Relaxed structures: Sc2Br2Cl

One point defect at a time was put into Sc2Br2Cl: Br vacancy (3-fold site); Sc interstitial; Li interstitial. The perfect cell has 30 atoms. Its lattice was held, and the atoms relaxed.

Sc2Br2Cl (C2/m), relaxed in r2SCAN+D3(BJ):
{"group": "C2/m", "cell": {"a": 16.201, "b": 3.6, "c": 9.602, "beta": 108.5}, "sites": [["Br", "4i", 0.1323, 0.5, 0.4613], ["Br", "4i", 0.2042, 0, 0.1379], ["Cl", "4i", 0.0826, 0, 0.7685], ["Sc", "4i", 0.0745, 0, 0.2517], ["Sc", "4i", 0.0839, 0.5, 0.9667]]}

Sc2Br2Cl (C2/m), relaxed in rVV10:
{"group": "C2/m", "cell": {"a": 16.219, "b": 3.632, "c": 9.584, "beta": 108.54}, "sites": [["Br", "4i", 0.1338, 0.5, 0.4663], ["Br", "4i", 0.2063, 0, 0.1401], ["Cl", "4i", 0.0827, 0, 0.7657], ["Sc", "4i", 0.0751, 0, 0.2537], ["Sc", "4i", 0.0845, 0.5, 0.9663]]}

Sc2Br2Cl (C2/m), relaxed in r2SCAN+rVV10:
{"group": "C2/m", "cell": {"a": 16.156, "b": 3.602, "c": 9.593, "beta": 108.39}, "sites": [["Br", "4i", 0.1327, 0.5, 0.4617], ["Br", "4i", 0.2048, 0, 0.1377], ["Cl", "4i", 0.0828, 0, 0.7678], ["Sc", "4i", 0.0746, 0, 0.2518], ["Sc", "4i", 0.0842, 0.5, 0.9663]]}

A neutral Br vacancy (3-fold site) in Sc2Br2Cl (C2/m), 30-atom cell, spin-polarized, relaxed in r2SCAN+D3(BJ):
29
Lattice="-3.0664 0 9.0993 -8.1005 -5.4002 -0.0175 8.1005 -5.4002 0.0175" pbc="T T T"
Sc -1.505 -9 0.308
Sc -1.505 -5.4 0.308
Sc -1.416 -1.8 0.293
Br -5.204 -5.319 1.235
Br 2.897 -3.682 1.253
Cl -2.052 -7.2 2.115
Cl 6.054 -5.422 2.124
Cl -2.047 -3.579 2.107
Sc 0.448 -7.2 2.244
Sc -7.658 -5.392 2.268
Sc 0.443 -3.609 2.286
Br 0.79 -8.984 4.174
Br 0.79 -5.417 4.174
Br 0.734 -1.8 4.192
Br -3.779 -8.999 4.897
Br -3.779 -5.401 4.897
Br -3.826 -1.8 4.897
Sc -3.536 -7.2 6.809
Sc 4.601 -5.401 6.827
Sc -3.499 -3.6 6.81
Cl -9.119 -5.386 6.978
Cl -1.018 -3.615 6.995
Cl -1.015 -7.2 7.058
Br -5.986 -7.2 7.833
Br 2.143 -5.42 7.868
Br -5.957 -3.58 7.851
Sc -1.673 -8.968 8.808
Sc -1.673 -5.432 8.808
Sc -1.561 -1.8 8.791

A neutral Br vacancy (3-fold site) in Sc2Br2Cl (C2/m), 30-atom cell, spin-polarized, relaxed in rVV10:
29
Lattice="-3.068 0 9.0794 -8.1096 -5.448 -0.0191 8.1096 -5.448 0.0191" pbc="T T T"
Sc -1.52 -9.08 0.313
Sc -1.52 -5.447 0.313
Sc -1.425 -1.816 0.296
Br -5.182 -5.364 1.251
Br 2.928 -3.716 1.27
Cl -2.069 -7.264 2.134
Cl 6.051 -5.47 2.147
Cl -2.058 -3.61 2.128
Sc 0.448 -7.264 2.253
Sc -7.661 -5.439 2.28
Sc 0.449 -3.641 2.299
Br 0.809 -9.061 4.207
Br 0.809 -5.467 4.207
Br 0.737 -1.816 4.228
Br -3.794 -9.08 4.843
Br -3.794 -5.448 4.843
Br -3.827 -1.816 4.848
Sc -3.545 -7.264 6.774
Sc 4.609 -5.448 6.801
Sc -3.501 -3.632 6.782
Cl -9.113 -5.432 6.937
Cl -1.007 -7.264 7.016
Cl -1.003 -3.648 6.956
Br -6.018 -7.264 7.795
Br 2.12 -5.47 7.833
Br -5.989 -3.61 7.814
Sc -1.663 -9.042 8.787
Sc -1.663 -5.485 8.787
Sc -1.545 -1.816 8.768

A neutral Br vacancy (3-fold site) in Sc2Br2Cl (C2/m), 30-atom cell, spin-polarized, relaxed in r2SCAN+rVV10:
29
Lattice="-3.0523 0 9.0941 -8.0781 -5.4033 -0.0225 8.0781 -5.4033 0.0225" pbc="T T T"
Sc -1.505 -9.005 0.311
Sc -1.505 -5.403 0.311
Sc -1.416 -1.801 0.295
Br -5.177 -5.326 1.229
Br 2.901 -3.68 1.251
Cl -2.05 -7.204 2.12
Cl 6.035 -5.425 2.134
Cl -2.043 -3.581 2.111
Sc 0.451 -7.204 2.244
Sc -7.631 -5.395 2.263
Sc 0.447 -3.61 2.286
Br 0.791 -8.989 4.176
Br 0.791 -5.42 4.176
Br 0.741 -1.801 4.193
Br -3.776 -9.005 4.89
Br -3.776 -5.404 4.89
Br -3.809 -1.801 4.893
Sc -3.526 -7.204 6.803
Sc 4.591 -5.403 6.828
Sc -3.487 -3.602 6.806
Cl -1.006 -7.204 7.042
Cl -9.083 -5.388 6.962
Cl -1.005 -3.618 6.985
Br -5.975 -7.204 7.831
Br -5.946 -3.582 7.848
Br 2.132 -5.424 7.87
Sc -1.654 -8.974 8.798
Sc -1.654 -5.435 8.798
Sc -1.544 -1.801 8.782

A neutral Sc interstitial in Sc2Br2Cl (C2/m), 30-atom cell, spin-polarized, relaxed in r2SCAN+D3(BJ):
{"group": "C2/m", "cell": {"a": 16.201, "b": 10.8, "c": 9.602, "beta": 108.5}, "sites": [["Br", "4i", 0.1346, 0, 0.46], ["Br", "4i", 0.2059, 0.5, 0.1395], ["Br", "8j", 0.1213, 0.3353, 0.4674], ["Br", "8j", 0.2045, 0.1667, 0.1452], ["Cl", "4i", 0.0917, 0.5, 0.7725], ["Cl", "8j", 0.0876, 0.166, 0.7738], ["Sc", "2d", 0, 0.5, 0.5], ["Sc", "4i", 0.0677, 0.5, 0.2369], ["Sc", "4i", 0.0859, 0, 0.9707], ["Sc", "8j", 0.0695, 0.1642, 0.2465], ["Sc", "8j", 0.086, 0.3315, 0.9716]]}

A neutral Sc interstitial in Sc2Br2Cl (C2/m), 30-atom cell, spin-polarized, relaxed in rVV10 (doubtful):
{"group": "C2/m", "cell": {"a": 16.219, "b": 10.896, "c": 9.584, "beta": 108.54}, "sites": [["Br", "4i", 0.1363, 0, 0.4648], ["Br", "4i", 0.2084, 0.5, 0.1415], ["Br", "8j", 0.1235, 0.3354, 0.4705], ["Br", "8j", 0.2065, 0.1666, 0.1476], ["Cl", "4i", 0.0932, 0.5, 0.7728], ["Cl", "8j", 0.088, 0.1658, 0.7712], ["Sc", "2d", 0, 0.5, 0.5], ["Sc", "4i", 0.0677, 0.5, 0.2349], ["Sc", "4i", 0.0862, 0, 0.9707], ["Sc", "8j", 0.0699, 0.1638, 0.2482], ["Sc", "8j", 0.0866, 0.3311, 0.9716]]}

A neutral Sc interstitial in Sc2Br2Cl (C2/m), 30-atom cell, spin-polarized, relaxed in r2SCAN+rVV10:
{"group": "C2/m", "cell": {"a": 16.156, "b": 10.807, "c": 9.593, "beta": 108.39}, "sites": [["Br", "4i", 0.1351, 0, 0.4605], ["Br", "4i", 0.2065, 0.5, 0.1389], ["Br", "8j", 0.1218, 0.3353, 0.4676], ["Br", "8j", 0.2051, 0.1667, 0.1446], ["Cl", "4i", 0.0919, 0.5, 0.7722], ["Cl", "8j", 0.0877, 0.166, 0.7729], ["Sc", "2d", 0, 0.5, 0.5], ["Sc", "4i", 0.068, 0.5, 0.2369], ["Sc", "4i", 0.0861, 0, 0.9702], ["Sc", "8j", 0.0698, 0.164, 0.2467], ["Sc", "8j", 0.0863, 0.3314, 0.9711]]}

A neutral Li interstitial in Sc2Br2Cl (C2/m), 30-atom cell, spin-polarized, relaxed in r2SCAN+D3(BJ):
31
Lattice="-3.0664 0 9.0993 -8.1005 -5.4002 -0.0175 8.1005 -5.4002 0.0175" pbc="T T T"
Sc -1.48 -8.995 0.264
Sc -1.505 -5.4 0.283
Sc -1.48 -1.805 0.264
Br 2.888 -7.192 1.292
Br -5.234 -5.4 1.252
Br 2.888 -3.608 1.292
Cl -2.106 -7.202 2.08
Cl 5.993 -5.4 2.09
Cl -2.106 -3.599 2.08
Sc 0.37 -7.224 2.244
Sc 0.37 -3.576 2.244
Sc -7.694 -5.4 2.252
Li 3.386 -5.4 3.417
Br 0.675 -8.992 4.19
Br 0.929 -5.4 4.168
Br 0.675 -1.809 4.19
Br -3.71 -8.997 4.863
Br -3.796 -5.4 4.895
Br -3.71 -1.803 4.863
Sc -3.498 -7.168 6.849
Sc -3.498 -3.633 6.849
Sc 4.624 -5.4 6.878
Cl -0.998 -7.197 7.026
Cl -9.092 -5.4 6.993
Cl -0.998 -3.604 7.026
Br -5.977 -7.204 7.824
Br 2.138 -5.4 7.833
Br -5.977 -3.597 7.824
Sc -1.613 -9.006 8.795
Sc -1.634 -5.4 8.803
Sc -1.613 -1.795 8.795

A neutral Li interstitial in Sc2Br2Cl (C2/m), 30-atom cell, spin-polarized, relaxed in rVV10:
31
Lattice="-3.068 0 9.0794 -8.1096 -5.448 -0.0191 8.1096 -5.448 0.0191" pbc="T T T"
Sc -1.486 -9.075 0.268
Sc -1.52 -5.448 0.289
Sc -1.486 -1.821 0.268
Br 2.919 -7.257 1.301
Br -5.207 -5.448 1.261
Br 2.919 -3.639 1.301
Cl -2.125 -7.267 2.097
Cl 5.996 -5.448 2.105
Cl -2.125 -3.629 2.097
Sc 0.369 -7.29 2.253
Sc -7.693 -5.448 2.261
Sc 0.369 -3.606 2.253
Li 3.35 -5.448 3.419
Br 0.694 -9.071 4.224
Br 0.903 -5.448 4.21
Br 0.694 -1.825 4.224
Br -3.7 -9.072 4.818
Br -3.816 -5.448 4.844
Br -3.7 -1.824 4.818
Sc -3.502 -7.228 6.819
Sc -3.502 -3.668 6.819
Sc 4.635 -5.448 6.85
Cl -0.986 -7.258 6.986
Cl -9.083 -5.448 6.95
Cl -0.986 -3.638 6.986
Br -6.007 -7.269 7.782
Br 2.12 -5.448 7.791
Br -6.007 -3.627 7.782
Sc -1.604 -9.085 8.774
Sc -1.634 -5.448 8.787
Sc -1.604 -1.811 8.774

A neutral Li interstitial in Sc2Br2Cl (C2/m), 30-atom cell, spin-polarized, relaxed in r2SCAN+rVV10:
31
Lattice="-3.0523 0 9.0941 -8.0781 -5.4033 -0.0225 8.0781 -5.4033 0.0225" pbc="T T T"
Sc -1.481 -9 0.267
Sc -1.508 -5.403 0.286
Sc -1.481 -1.807 0.267
Br -5.208 -5.403 1.243
Br 2.89 -7.197 1.289
Br 2.89 -3.61 1.289
Cl -2.105 -7.207 2.086
Cl 5.973 -5.403 2.101
Cl -2.105 -3.6 2.086
Sc 0.372 -7.228 2.246
Sc -7.667 -5.403 2.248
Sc 0.372 -3.579 2.246
Li 3.389 -5.403 3.408
Br 0.685 -8.997 4.192
Br 0.93 -5.403 4.17
Br 0.685 -1.81 4.192
Br -3.699 -9 4.86
Br -3.793 -5.403 4.887
Br -3.699 -1.806 4.86
Sc -3.488 -7.168 6.844
Sc -3.488 -3.639 6.844
Sc 4.611 -5.403 6.876
Cl -0.986 -7.201 7.015
Cl -9.059 -5.403 6.975
Cl -0.986 -3.605 7.015
Br -5.968 -7.208 7.822
Br 2.126 -5.403 7.834
Br -5.968 -3.598 7.822
Sc -1.597 -9.011 8.787
Sc -1.62 -5.403 8.795
Sc -1.597 -1.796 8.787
